Computed properties of Ba3IrO6 (Fm-3m)

The starting structure is a calculated one from the Open Quantum Materials Database.

r2SCAN: meta-GGA DFT (VASP), gave the structure
HSE06: hybrid DFT (VASP), at the r2SCAN geometry
PBEsol: plane-wave DFT (VASP), relaxed for itself
PBEsol+SOC: plane-wave DFT (VASP), at the r2SCAN geometry

Computing times, on virtual CPUs of a shared Intel Xeon server
Method | k-points | One run
r2SCAN (VASP) | 6×6×6 | not given
r2SCAN (GPAW) | 6×6×6 | 3.7 min on 8 CPUs
PBEsol (VASP) | 6×6×6 | not given
PBEsol+SOC (VASP) | 6×6×6 | not given
TPSS (VASP) | 6×6×6 | not given
r2SCAN-L (VASP) | 6×6×6 | not given
HSE06 (VASP) | 6×6×6 | not given
One run is the wall time to compute the 10-atom cell from scratch, at fixed geometry with those k-points, plus any analysis of its bands, orbitals and charges, which differs between methods. HSE06 (VASP) takes its exact exchange from every second k-point along each axis.

A machine-learned potential finds that this structure, once disturbed, distorts and gains at least 51 meV per atom. The density of states is a broadened average over interpolated bands, and can be 20% or more from the value at the Fermi level itself. The spins were started parallel, and another order may lie lower.

{"space_group": "Fm-3m (No. 225)", "abc_angstrom": [8.815, 8.815, 8.815], "angles": [90, 90, 90], "sites": [["O", "24e", 0, 0, 0.2812], ["Ba", "4a", 0, 0, 0], ["Ba", "8c", 0.25, 0.25, 0.25], ["Ir", "4b", 0, 0, 0.5]]}

Property | Method and value
Band gap (eV) | r2SCAN gives 0.46, HSE06 gives 1.58, PBEsol gives 0.00, PBEsol+SOC gives 0.00
Formation energy (eV/atom) | r2SCAN gives −2.196, PBEsol gives −2.046
Spin moment per atom (μB) | r2SCAN gives 0.30, HSE06 gives 0.30, PBEsol gives 0.27, PBEsol+SOC gives 0.19
Volume per atom (Å³) | r2SCAN gives 17.12, PBEsol gives 16.73
Density of states at E_F (states/eV per atom) | PBEsol gives 0.37, PBEsol+SOC gives 0.44

In r2SCAN the valence edge is mainly O p and Ir d; the conduction edge is mainly Ir d.

At 0 K, the machine-learned potential MACE-MPA-0 finds it unstable against strain.